Computed properties of TaZn3 (P-6m2)

TaZn3 was modelled from TaAu3 (P-6m2) by replacing Au by Zn.

We optimised the atoms and lattice with plane-wave r2SCAN in our DFT code, keeping the symmetry. For comparison we relaxed it with PBEsol (our DFT code).

Computing times, on virtual CPUs of a shared AMD EPYC server
Method | k-points | One run
r2SCAN (our DFT code) | 15×15×4 | 37 s on 1 CPU
PBEsol (our DFT code) | 15×15×4 | 22 s on 1 CPU
rMS-RPBEl (VASP) | 15×15×4 | not given
MS2 (GPAW) | 15×15×4 | not given
HSE06 (our DFT code) | 12×12×3 | 58 s on 2 CPUs
One run is the wall time to compute the 4-atom cell from scratch, at fixed geometry with those k-points, plus any analysis of its bands, orbitals and charges, which differs between methods.

The plasma energy is the unscreened one, from the bands' slopes on the Fermi surface, which was sampled on a fine grid of its own, and not on the k-mesh. It is not the plasmon's energy, which is shifted by transitions between bands. Among metals that have been measured, Drude fits to optical data mostly come within 10% of such values for simple and noble metals. They are up to about 40% lower for transition metals and their compounds, and lower still for strongly correlated ones. The mean over directions is a root mean square, and can be far from the value in any one direction: here the values in the basal plane and along c differ by a factor of up to 1.7. Spin-orbit coupling can matter with Ta: in tests on metals with 5d elements, it lowered the plasma energy by 5% typically and 17% at most. The resistivity is only the part that phonons cause in a perfect, ordered crystal, by the Boltzmann equation with harmonic phonons and no thermal expansion. In tests, half of 74 compounds measured 1.1 to 2 times r2SCAN's value, or 1.2 to 2.1 times PBEsol's, in part from their defects. A quarter measured more, carbides often several times as much, and a few about a third less than was computed. Spin-orbit coupling is left out, and can matter with Ta: in tests with Ta, W, Re, Ir and Pt, leaving it out put the resistivity 4 to 36% low. The mean over directions is the inverse of the mean conductivity, and is near a polycrystal's value.

Formation energy (eV/atom): r2SCAN gives 0.054, PBEsol gives 0.055
Volume per atom (Å³): r2SCAN gives 15.46, PBEsol gives 15.19
Resistivity from phonons at 300 K (mean over directions), in μΩ cm: r2SCAN gives 26.4, PBEsol gives 28.6
Drude plasma energy (mean over directions), in eV: r2SCAN gives 5.45, PBEsol gives 5.62

It has no band gap in r2SCAN. It has none in HSE06 either.

At 0 K, r2SCAN finds no imaginary vibration in a supercell of 200 atoms. In r2SCAN it is unstable against its elements.

data_TaZn3
_symmetry_space_group_name_H-M 'P-6m2'
_symmetry_Int_Tables_number 187
_cell_length_a 2.84
_cell_length_b 2.84
_cell_length_c 8.853
_cell_angle_alpha 90
_cell_angle_beta 90
_cell_angle_gamma 120
loop_
_atom_site_label
_atom_site_fract_x
_atom_site_fract_y
_atom_site_fract_z
Ta1 0.6667 0.3333 0
Zn1 0.6667 0.3333 0.5
Zn2 0 0 0.2619